Relaxed structures: ZrTe2

A uniaxial stress strained ZrTe2 along [1-100]. Positive strain is tensile. The atoms and the rest of the lattice relaxed, so that the only stress is the imposed one.

ZrTe2 (P-3m1), -1.6% uniaxial strain along [1-100], relaxed in r2SCAN+D3(BJ) (VASP):
{"group": "C2/m", "cell": {"a": 6.788, "b": 3.997, "c": 6.727, "beta": 90.37}, "sites": [["Te", "4i", 0.1665, 0.5, 0.2648], ["Zr", "2a", 0, 0, 0]]}

ZrTe2 (P-3m1), -0.8% uniaxial strain along [1-100], relaxed in r2SCAN+D3(BJ) (VASP):
{"group": "C2/m", "cell": {"a": 6.844, "b": 3.989, "c": 6.718, "beta": 90.19}, "sites": [["Te", "4i", 0.1666, 0.5, 0.2644], ["Zr", "2a", 0, 0, 0]]}

ZrTe2 (P-3m1), -0.8% uniaxial strain along [1-100], relaxed in rev-vdW-DF2 (Quantum ESPRESSO):
{"group": "C2/m", "cell": {"a": 6.774, "b": 3.949, "c": 6.671, "beta": 90.19}, "sites": [["Te", "4i", 0.1665, 0.5, 0.2713], ["Zr", "2a", 0, 0, 0]]}

ZrTe2 (P-3m1), +0.8% uniaxial strain along [1-100], relaxed in r2SCAN+D3(BJ) (VASP):
{"group": "C2/m", "cell": {"a": 6.954, "b": 3.977, "c": 6.692, "beta": 90.19}, "sites": [["Te", "4i", 0.1667, 0.5, 0.7363], ["Zr", "2a", 0, 0, 0]]}

ZrTe2 (P-3m1), +0.8% uniaxial strain along [1-100], relaxed in rev-vdW-DF2 (Quantum ESPRESSO):
{"group": "C2/m", "cell": {"a": 6.883, "b": 3.936, "c": 6.653, "beta": 90.17}, "sites": [["Te", "4i", 0.1669, 0.5, 0.7297], ["Zr", "2a", 0, 0, 0]]}

ZrTe2 (P-3m1), +1.6% uniaxial strain along [1-100], relaxed in r2SCAN+D3(BJ) (VASP):
{"group": "C2/m", "cell": {"a": 7.009, "b": 3.972, "c": 6.678, "beta": 90.36}, "sites": [["Te", "4i", 0.1668, 0.5, 0.7366], ["Zr", "2a", 0, 0, 0]]}

ZrTe2 (P-3m1), +1.6% uniaxial strain along [1-100], relaxed in rev-vdW-DF2 (Quantum ESPRESSO):
{"group": "C2/m", "cell": {"a": 6.938, "b": 3.929, "c": 6.642, "beta": 90.33}, "sites": [["Te", "4i", 0.167, 0.5, 0.7302], ["Zr", "2a", 0, 0, 0]]}

ZrTe2 (P-3m1), +1.6% uniaxial strain along [1-100], other dimensions held, relaxed in r2SCAN+D3(BJ) (VASP):
{"group": "C2/m", "cell": {"a": 7.009, "b": 3.983, "c": 6.706, "beta": 90.0}, "sites": [["Te", "4i", 0.168, 0.5, 0.7379], ["Zr", "2a", 0, 0, 0]]}

ZrTe2 (P-3m1), +1.6% uniaxial strain along [1-100], other dimensions held, relaxed in rev-vdW-DF2 (Quantum ESPRESSO):
{"group": "C2/m", "cell": {"a": 6.938, "b": 3.942, "c": 6.66, "beta": 90.0}, "sites": [["Te", "4i", 0.1681, 0.5, 0.7312], ["Zr", "2a", 0, 0, 0]]}
